Computed properties of PbTiAs2O8 (P-3)

PbTiAs2O8 was modelled from BaTiAs2O8 (P-3) by replacing Ba by Pb.

How was it computed?
The geometry is from PBEsol (GPAW, 800 eV cutoff) under symmetry constraints. Single-point runs followed with the hybrid HSE06 (VASP). Values from the machine-learned potential MACE-MPA-0 and r2SCAN (VASP) follow a separate relaxation.

Computing times, on virtual CPUs of a shared Intel Xeon server
Method | k-points | One run
PBEsol (GPAW) | 6×6×4 | 6.4 min on 2 CPUs
r2SCAN (VASP) | 6×6×4 | not given
TASK (VASP) | 6×6×4 | not given
HSE06 (VASP) | 3×3×2 | not given
DD-RSH-CAM (VASP) | 3×3×2 | not given
HSE06+BSE (VASP) | 5×5×3 | not given
MACE-MPA-0 | n/a | under 1 s on 1 CPU
One run is the wall time to compute the 12-atom cell from scratch, at fixed geometry with those k-points, plus any analysis of its bands, orbitals and charges, which differs between methods. One run of DD-RSH-CAM (VASP) leaves out the run for its permittivity. The time of a method with +BSE in its name includes its semilocal bands and screening, but not the run whose gap it borrows.

A machine-learned potential finds that this structure, once disturbed, distorts and gains at least 34 meV per atom. Spin-orbit coupling is left out of the properties listed below, though the crystal holds Pb. Optical values are for the mean permittivity over polarisations, from direct transitions, broadened by 0.1 eV or more, and lack excitons, local fields and phonons. They have a k-mesh of their own (8×8×6), which can leave them a few per cent off. For HSE06 they come from the transitions of PBEsol, all moved by the difference between the direct gaps, which can jump by a few tenths of an eV where that gap changes its k-point or its bands. The onset of absorption is not the band gap. In tests on known crystals, it was typically 23% too low in PBEsol and 8% too low in r2SCAN, but 9% too high with the hybrid HSE06. In tests on transparent crystals, the index at 589 nm was typically 11% too high in PBEsol and 6% too high in r2SCAN, and 3 or 4% off with the hybrid HSE06. In tests on known crystals, the index and extinction at 193 nm were typically 0.1 off, and at times 0.6. A method whose gap is too narrow can find absorption in a crystal that is really transparent at that wavelength.

Where are the atoms?
Trigonal, P-3 (No. 147), with a = 5.099 Å, c = 7.183 Å
O 2d (1/3, 2/3, 0.023), 6g (0.0478, 0.3219, 0.334)
Ti 1b (0, 0, 1/2)
As 2d (1/3, 2/3, 0.257)
Pb 1a (0, 0, 0)

What does the calculation predict?
Property | PBEsol | HSE06 | MACE-MPA-0 | r2SCAN
Band gap (eV) | 2.63 | 4.26 | n/a | 3.10
Formation energy (eV/atom) | −1.668 | n/a | −1.818 | −1.873
Volume per atom (Å³) | 13.48 | n/a | 14.17 | 13.56
Onset of strong absorption (10 per μm), in eV | 3.07 | 4.55 | n/a | 3.50
Reflectance at 589 nm (%) | 17.3 | 13.0 | n/a | 14.4
Refractive index at 589 nm | 2.42 | 2.13 | n/a | 2.22
Extinction coefficient at 193 nm | 1.58 | 0.86 | n/a | 1.37

In PBEsol the gap is indirect; the valence edge is mainly O p; the conduction edge is mainly Ti d. The hybrid DD-RSH-CAM in the program VASP disagrees on the band gap, giving 5.59 eV. Excitons were added by the Bethe-Salpeter equation (HSE06+BSE, in VASP), on r2SCAN bands moved rigidly to the gap of HSE06. In tests, such excitons' binding energies lay 10 to 90% above those of published calculations. The ions are held still. In a polar crystal their screening weakens the real binding, at times severalfold if it is well under 1 eV. The equation's k-mesh and limited bands can put its refractive index 5% off, or 10% near the absorption edge. HSE06's gap is often 1 to 3 eV too narrow in a wide-gap crystal, and about 1 eV in a thin film, which puts the excitons too low by as much, and an index up to 15% too high. In HSE06+BSE, the lowest direct exciton's binding energy is 0.71 eV, the lowest bright exciton's energy is 3.67 eV, the onset of strong absorption is 3.65 eV and the mean refractive index at 589 nm is 2.24. The binding energy counts from the smallest direct gap, and that exciton is bright.

What is known of its stability?
At 0 K, MACE-MPA-0 finds it unstable, with imaginary vibration at the zone centre (down to 95i cm⁻¹).